Relaxed structures: Zn2Ge3O8

In Zn2Ge3O8, every Zn atom was replaced by Cd or Sn. Each began in the structure of Zn2Ge3O8, and the atoms and the lattice relaxed within its symmetry.

Zn2Ge3O8 (C2/m), relaxed in r2SCAN (VASP):
{"group": "C2/m", "cell": {"a": 9.81, "b": 5.703, "c": 4.937, "beta": 101.63}, "sites": [["Ge", "2a", 0, 0, 0], ["Ge", "4h", 0, 0.2578, 0.5], ["O", "4i", 0.0995, 0, 0.3671], ["O", "4i", 0.1057, 0.5, 0.4], ["O", "8j", 0.1138, 0.2261, 0.865], ["Zn", "4i", 0.2072, 0.5, 0.0988]]}

Zn2Ge3O8 (C2/m), relaxed in PBEsol (VASP):
{"group": "C2/m", "cell": {"a": 9.795, "b": 5.713, "c": 4.955, "beta": 101.51}, "sites": [["Ge", "2a", 0, 0, 0], ["Ge", "4h", 0, 0.2575, 0.5], ["O", "4i", 0.1003, 0, 0.3666], ["O", "4i", 0.1063, 0.5, 0.3998], ["O", "8j", 0.1148, 0.2261, 0.8648], ["Zn", "4i", 0.2064, 0.5, 0.0974]]}

Zn2Ge3O8 (C2/m), relaxed in LDA (GPAW):
{"group": "C2/m", "cell": {"a": 9.619, "b": 5.657, "c": 4.916, "beta": 101.23}, "sites": [["Ge", "2a", 0, 0, 0], ["Ge", "4h", 0, 0.2569, 0.5], ["O", "4i", 0.1016, 0, 0.3663], ["O", "4i", 0.1075, 0.5, 0.3967], ["O", "8j", 0.1161, 0.2268, 0.8641], ["Zn", "4i", 0.2053, 0.5, 0.0942]]}

Zn2Ge3O8 (C2/m), relaxed in OFR2 (VASP):
{"group": "C2/m", "cell": {"a": 9.784, "b": 5.71, "c": 4.951, "beta": 101.51}, "sites": [["Ge", "2a", 0, 0, 0], ["Ge", "4h", 0, 0.2575, 0.5], ["O", "4i", 0.1008, 0, 0.3668], ["O", "4i", 0.1068, 0.5, 0.4004], ["O", "8j", 0.1148, 0.2263, 0.8649], ["Zn", "4i", 0.2064, 0.5, 0.0973]]}

Cd2Ge3O8 (C2/m), relaxed in PBEsol (VASP):
{"group": "C2/m", "cell": {"a": 10.843, "b": 5.865, "c": 4.961, "beta": 109.17}, "sites": [["Cd", "4i", 0.221, 0.5, 0.1593], ["Ge", "2a", 0, 0, 0], ["Ge", "4h", 0, 0.2624, 0.5], ["O", "4i", 0.0981, 0, 0.4011], ["O", "4i", 0.1057, 0.5, 0.4517], ["O", "8j", 0.1019, 0.2213, 0.8879]]}

Cd2Ge3O8 (C2/m), relaxed in LDA (GPAW):
{"group": "C2/m", "cell": {"a": 10.664, "b": 5.804, "c": 4.922, "beta": 109.1}, "sites": [["Cd", "4i", 0.2207, 0.5, 0.1581], ["Ge", "2a", 0, 0, 0], ["Ge", "4h", 0, 0.2616, 0.5], ["O", "4i", 0.0987, 0, 0.402], ["O", "4i", 0.1067, 0.5, 0.4499], ["O", "8j", 0.1034, 0.2219, 0.8889]]}

Cd2Ge3O8 (C2/m), relaxed in OFR2 (VASP):
{"group": "C2/m", "cell": {"a": 10.846, "b": 5.86, "c": 4.957, "beta": 109.26}, "sites": [["Cd", "4i", 0.2212, 0.5, 0.1598], ["Ge", "2a", 0, 0, 0], ["Ge", "4h", 0, 0.2626, 0.5], ["O", "4i", 0.0984, 0, 0.4016], ["O", "4i", 0.1063, 0.5, 0.4533], ["O", "8j", 0.1018, 0.2215, 0.8884]]}

Cd2Ge3O8 (C2/m), relaxed in HSE06 (VASP):
{"group": "C2/m", "cell": {"a": 10.903, "b": 5.846, "c": 4.935, "beta": 109.4}, "sites": [["Cd", "4i", 0.2207, 0.5, 0.1607], ["Ge", "2a", 0, 0, 0], ["Ge", "4h", 0, 0.2627, 0.5], ["O", "4i", 0.0966, 0, 0.4012], ["O", "4i", 0.1038, 0.5, 0.4514], ["O", "8j", 0.1002, 0.2204, 0.8872]]}

Sn2Ge3O8 (C2/m), relaxed in r2SCAN (VASP) (doubtful):
{"group": "C2/m", "cell": {"a": 14.635, "b": 5.72, "c": 4.926, "beta": 108.82}, "sites": [["Ge", "2a", 0, 0, 0], ["Ge", "4h", 0, 0.2551, 0.5], ["O", "4i", 0.0699, 0, 0.3951], ["O", "4i", 0.0784, 0.5, 0.4425], ["O", "8j", 0.0729, 0.2354, 0.8926], ["Sn", "4i", 0.1617, 0.5, 0.1468]]}

Sn2Ge3O8 (C2/m), relaxed in PBEsol (VASP):
{"group": "C2/m", "cell": {"a": 14.022, "b": 5.752, "c": 4.946, "beta": 107.62}, "sites": [["Ge", "2a", 0, 0, 0], ["Ge", "4h", 0, 0.2549, 0.5], ["O", "4i", 0.0733, 0, 0.3908], ["O", "4i", 0.0821, 0.5, 0.4406], ["O", "8j", 0.0758, 0.2342, 0.8869], ["Sn", "4i", 0.1671, 0.5, 0.1351]]}

Sn2Ge3O8 (C2/m), held on the lattice of Zn2Ge3O8, relaxed in r2SCAN (VASP):
{"group": "C2/m", "cell": {"a": 9.808, "b": 5.703, "c": 4.937, "beta": 101.61}, "sites": [["Ge", "2a", 0, 0, 0], ["Ge", "4h", 0, 0.2541, 0.5], ["O", "4i", 0.1067, 0, 0.3776], ["O", "4i", 0.1172, 0.5, 0.4681], ["O", "8j", 0.0855, 0.2387, 0.8572], ["Sn", "4i", 0.206, 0.5, 0.1247]]}

Sn2Ge3O8 (C2/m), held on the lattice of Zn2Ge3O8, relaxed in PBEsol (VASP):
{"group": "C2/m", "cell": {"a": 9.795, "b": 5.713, "c": 4.954, "beta": 101.51}, "sites": [["Ge", "2a", 0, 0, 0], ["Ge", "4h", 0, 0.2541, 0.5], ["O", "4i", 0.1078, 0, 0.3771], ["O", "4i", 0.1189, 0.5, 0.4751], ["O", "8j", 0.0874, 0.2375, 0.8574], ["Sn", "4i", 0.2077, 0.5, 0.1297]]}

Sn2Ge3O8 (C2/m), held on the lattice of Zn2Ge3O8, relaxed in HSE06 (VASP):
{"group": "C2/m", "cell": {"a": 9.858, "b": 5.698, "c": 4.925, "beta": 101.8}, "sites": [["Ge", "2a", 0, 0, 0], ["Ge", "4h", 0, 0.2541, 0.5], ["O", "4i", 0.1056, 0, 0.3784], ["O", "4i", 0.1155, 0.5, 0.4643], ["O", "8j", 0.0848, 0.238, 0.8574], ["Sn", "4i", 0.2057, 0.5, 0.1233]]}

Sn2Ge3O8 (C2/m), held on the lattice of Zn2Ge3O8, relaxed in LDA (SIESTA):
{"group": "C2/m", "cell": {"a": 9.669, "b": 5.695, "c": 4.938, "beta": 102.29}, "sites": [["Ge", "2a", 0, 0, 0], ["Ge", "4h", 0, 0.2547, 0.5], ["O", "4i", 0.1102, 0, 0.3813], ["O", "4i", 0.1243, 0.5, 0.5018], ["O", "8j", 0.0902, 0.2352, 0.8616], ["Sn", "4i", 0.2095, 0.5, 0.146]]}
